Tetragonal WAlBi from first principles

The starting structure is that of WSi2 (I4/mmm), with Si replaced by equal parts of Al and Bi in one ordered arrangement.

How was it computed?
We optimised the atoms and lattice with plane-wave PBE in VASP, keeping the symmetry. For comparison we relaxed it with the machine-learned potential PET-MAD-S 1.6.

Computing times, on virtual CPUs of a shared server
Method | k-points | One run
PBE (VASP) | 11×11×11 | 67 s on 1 CPU
PET-MAD-S 1.6 | n/a | under 1 s on 1 CPU
One run is the wall time to compute the 3-atom cell from scratch, at fixed geometry with those k-points, plus any analysis of its bands, orbitals and charges, which differs between methods.

The density of states is a broadened average over interpolated bands, and can be 20% or more from the value at the Fermi level itself. The Fermi velocity is from interpolated bands, which at times puts it 10 to 20% too low.

Where are the atoms?
The crystal is tetragonal (I4mm). Its primitive cell in POSCAR format:
WAlBi
1.0
0 -3.5218 0
-3.5218 0 0
1.7609 -1.7609 -4.5819
Al W Bi
1 1 1
Direct
0.3513 0.6487 0.2974
0.9864 0.0136 0.0272
0.6623 0.3377 0.6754

What does the calculation predict?
Property | PBE | PET-MAD-S 1.6
Formation energy (eV/atom) | 0.479 | 0.547
Volume per atom (Å³) | 18.94 | 18.67
Bulk modulus (GPa) | 121 | 120
Density of states at E_F (states/eV per atom) | 0.32 | n/a
Shear modulus (GPa) | 84 | 81
Debye temperature from elasticity (K) | 323 | 317
Highest phonon at Γ (cm⁻¹) | 293 | 306
Mean Fermi velocity (10⁵ m/s) | 4.0 | n/a

It has no band gap in PBE, and the states at the Fermi level are mainly W d.

What is known of its stability?
At 0 K, PBE finds no imaginary vibration at the zone centre. In PBE it is unstable against its elements.